Relaxed structures: MoCl3

In MoCl3, every Mo atom was replaced by Cr or W. Each began in the structure of MoCl3, and the atoms and the lattice relaxed within its symmetry.

MoCl3 (Pm-3m), unstable to distortion according to a learned potential, relaxed in BEEF-vdW (VASP):
{"group": "Pm-3m", "cell": {"a": 4.827}, "sites": [["Cl", "3d", 0, 0, 0.5], ["Mo", "1a", 0, 0, 0]]}

MoCl3 (Pm-3m), unstable to distortion according to a learned potential, relaxed in WC (GPAW):
{"group": "Pm-3m", "cell": {"a": 4.733}, "sites": [["Cl", "3d", 0, 0, 0.5], ["Mo", "1a", 0, 0, 0]]}

MoCl3 (Pm-3m), unstable to distortion according to a learned potential, relaxed in LAK (VASP):
{"group": "Pm-3m", "cell": {"a": 4.842}, "sites": [["Cl", "3d", 0, 0, 0.5], ["Mo", "1a", 0, 0, 0]]}

CrCl3 (Pm-3m), spin-polarized, not the ground state, unstable to distortion according to a learned potential, relaxed in r2SCAN (VASP):
{"group": "Pm-3m", "cell": {"a": 4.7}, "sites": [["Cl", "3d", 0, 0, 0.5], ["Cr", "1a", 0, 0, 0]]}

CrCl3 (Pm-3m), spin-polarized, not the ground state, unstable to distortion according to a learned potential, relaxed in PBEsol (Quantum ESPRESSO):
{"group": "Pm-3m", "cell": {"a": 4.651}, "sites": [["Cl", "3d", 0, 0, 0.5], ["Cr", "1a", 0, 0, 0]]}

CrCl3 (Pm-3m), spin-polarized, not the ground state, unstable to distortion according to a learned potential, relaxed in BEEF-vdW (VASP):
{"group": "Pm-3m", "cell": {"a": 4.758}, "sites": [["Cl", "3d", 0, 0, 0.5], ["Cr", "1a", 0, 0, 0]]}

CrCl3 (Pm-3m), spin-polarized, not the ground state, unstable to distortion according to a learned potential, relaxed in WC (GPAW):
{"group": "Pm-3m", "cell": {"a": 4.658}, "sites": [["Cl", "3d", 0, 0, 0.5], ["Cr", "1a", 0, 0, 0]]}

CrCl3 (Pm-3m), spin-polarized, not the ground state, unstable to distortion according to a learned potential, relaxed in LAK (VASP):
{"group": "Pm-3m", "cell": {"a": 4.739}, "sites": [["Cl", "3d", 0, 0, 0.5], ["Cr", "1a", 0, 0, 0]]}

WCl3 (Pm-3m), unstable to distortion according to a learned potential, relaxed in r2SCAN (VASP):
{"group": "Pm-3m", "cell": {"a": 4.758}, "sites": [["Cl", "3d", 0, 0, 0.5], ["W", "1a", 0, 0, 0]]}

WCl3 (Pm-3m), unstable to distortion according to a learned potential, relaxed in PBEsol (Quantum ESPRESSO):
{"group": "Pm-3m", "cell": {"a": 4.715}, "sites": [["Cl", "3d", 0, 0, 0.5], ["W", "1a", 0, 0, 0]]}

WCl3 (Pm-3m), unstable to distortion according to a learned potential, relaxed in BEEF-vdW (VASP):
{"group": "Pm-3m", "cell": {"a": 4.809}, "sites": [["Cl", "3d", 0, 0, 0.5], ["W", "1a", 0, 0, 0]]}

WCl3 (Pm-3m), unstable to distortion according to a learned potential, relaxed in WC (GPAW):
{"group": "Pm-3m", "cell": {"a": 4.723}, "sites": [["Cl", "3d", 0, 0, 0.5], ["W", "1a", 0, 0, 0]]}

WCl3 (Pm-3m), unstable to distortion according to a learned potential, relaxed in LAK (VASP):
{"group": "Pm-3m", "cell": {"a": 4.798}, "sites": [["Cl", "3d", 0, 0, 0.5], ["W", "1a", 0, 0, 0]]}

CrCl3 (Pm-3m), held on the lattice of MoCl3, spin-polarized, relaxed in r2SCAN (VASP):
{"group": "Pm-3m", "cell": {"a": 4.775}, "sites": [["Cl", "3d", 0, 0, 0.5], ["Cr", "1a", 0, 0, 0]]}

CrCl3 (Pm-3m), held on the lattice of MoCl3, spin-polarized, relaxed in PBEsol (Quantum ESPRESSO):
{"group": "Pm-3m", "cell": {"a": 4.721}, "sites": [["Cl", "3d", 0, 0, 0.5], ["Cr", "1a", 0, 0, 0]]}

CrCl3 (Pm-3m), held on the lattice of MoCl3, spin-polarized, relaxed in BEEF-vdW (VASP):
{"group": "Pm-3m", "cell": {"a": 4.827}, "sites": [["Cl", "3d", 0, 0, 0.5], ["Cr", "1a", 0, 0, 0]]}

CrCl3 (Pm-3m), held on the lattice of MoCl3, spin-polarized, relaxed in WC (GPAW):
{"group": "Pm-3m", "cell": {"a": 4.732}, "sites": [["Cl", "3d", 0, 0, 0.5], ["Cr", "1a", 0, 0, 0]]}

CrCl3 (Pm-3m), held on the lattice of MoCl3, spin-polarized, relaxed in LAK (VASP):
{"group": "Pm-3m", "cell": {"a": 4.842}, "sites": [["Cl", "3d", 0, 0, 0.5], ["Cr", "1a", 0, 0, 0]]}
